Relaxed structures: Zr5Zn

Films of Zr5Zn with (110) faces were cut to different thicknesses. Each has the bulk's composition, and bare surfaces. Indices refer to the conventional cell of the ordered crystal (P4/mmm). On the cubic axes of the simpler crystal in which Zn and Zr aren't told apart, (110) is of the type {100}. The in-plane lattice was held at the bulk's, and all atoms relaxed.

The (110) surface of Zr5Zn (P4/mmm), 4.5 Å film, relaxed in r2SCAN:
12
Lattice="12.489 0 0 0 4.578 0 0 0 15.2344" pbc="T T F"
Zr 2.22 0 6.633
Zn 6.244 0 6.569
Zr 10.269 0 6.633
Zr 0 2.289 6.606
Zr 4.396 2.289 6.557
Zr 8.093 2.289 6.557
Zr 0 0 8.629
Zr 2.22 2.289 8.601
Zr 10.269 2.289 8.601
Zr 4.396 0 8.677
Zr 8.093 0 8.677
Zn 6.244 2.289 8.665

The (110) surface of Zr5Zn (P4/mmm), 4.5 Å film, relaxed in PBEsol:
12
Lattice="12.5415 0 0 0 4.4688 0 0 0 15.2344" pbc="T T F"
Zr 2.183 0 6.625
Zr 10.358 0 6.625
Zr 0 2.234 6.606
Zr 4.34 2.234 6.583
Zr 8.202 2.234 6.583
Zn 6.271 0 6.664
Zr 0 0 8.628
Zr 2.183 2.234 8.609
Zn 6.271 2.234 8.571
Zr 10.358 2.234 8.609
Zr 4.34 0 8.652
Zr 8.202 0 8.652

The (110) surface of Zr5Zn (P4/mmm), 6.7 Å film, relaxed in r2SCAN:
18
Lattice="12.489 0 0 0 4.578 0 0 0 17.4688" pbc="T T F"
Zn 6.244 0 6.308
Zr 4.542 2.289 6.527
Zr 7.947 2.289 6.527
Zr 2.303 0 6.694
Zr 10.186 0 6.694
Zr 0 2.289 6.663
Zr 0 0 8.734
Zr 4.552 0 8.734
Zr 7.937 0 8.734
Zr 2.279 2.289 8.734
Zn 6.244 2.289 8.734
Zr 10.21 2.289 8.734
Zr 2.303 0 10.775
Zr 10.186 0 10.775
Zr 0 2.289 10.806
Zr 4.542 2.289 10.942
Zr 7.947 2.289 10.942
Zn 6.244 0 11.161

The (110) surface of Zr5Zn (P4/mmm), 6.7 Å film, relaxed in PBEsol:
18
Lattice="12.5415 0 0 0 4.4688 0 0 0 17.4688" pbc="T T F"
Zn 6.271 0 6.417
Zr 4.512 2.234 6.568
Zr 8.029 2.234 6.568
Zr 2.292 0 6.709
Zr 10.25 0 6.709
Zr 0 2.234 6.666
Zr 0 0 8.734
Zr 4.524 0 8.734
Zr 8.018 0 8.734
Zr 2.252 2.234 8.734
Zn 6.271 2.234 8.734
Zr 10.289 2.234 8.734
Zr 2.292 0 10.76
Zr 10.25 0 10.76
Zr 0 2.234 10.803
Zr 4.512 2.234 10.901
Zr 8.029 2.234 10.901
Zn 6.271 0 11.052

The (110) surface of Zr5Zn (P4/mmm), 8.9 Å film, relaxed in r2SCAN:
24
Lattice="12.489 0 0 0 4.578 0 0 0 19.7033" pbc="T T F"
Zn 6.244 0 6.361
Zr 0 2.289 6.519
Zr 4.548 2.289 6.508
Zr 7.941 2.289 6.508
Zr 2.275 0 6.553
Zr 10.214 0 6.553
Zr 0 0 8.614
Zr 2.227 2.289 8.647
Zr 10.262 2.289 8.647
Zr 4.432 0 8.694
Zr 8.057 0 8.694
Zn 6.244 2.289 8.796
Zn 6.244 0 10.907
Zr 4.432 2.289 11.01
Zr 8.057 2.289 11.01
Zr 2.227 0 11.056
Zr 10.262 0 11.056
Zr 0 2.289 11.089
Zr 2.275 2.289 13.15
Zr 10.214 2.289 13.15
Zr 0 0 13.184
Zr 4.548 0 13.196
Zr 7.941 0 13.196
Zn 6.244 2.289 13.342

The (110) surface of Zr5Zn (P4/mmm), 8.9 Å film, relaxed in PBEsol:
24
Lattice="12.5415 0 0 0 4.4688 0 0 0 19.7033" pbc="T T F"
Zn 6.271 0 6.523
Zr 2.273 0 6.606
Zr 10.268 0 6.606
Zr 0 2.234 6.551
Zr 4.505 2.234 6.589
Zr 8.036 2.234 6.589
Zr 0 0 8.647
Zr 4.402 0 8.731
Zr 8.139 0 8.731
Zr 2.16 2.234 8.679
Zr 10.382 2.234 8.679
Zn 6.271 2.234 8.804
Zn 6.271 0 10.9
Zr 2.16 0 11.024
Zr 10.382 0 11.024
Zr 4.402 2.234 10.972
Zr 8.139 2.234 10.972
Zr 0 2.234 11.057
Zr 4.505 0 13.114
Zr 8.036 0 13.114
Zr 2.273 2.234 13.097
Zr 10.268 2.234 13.097
Zr 0 0 13.152
Zn 6.271 2.234 13.181
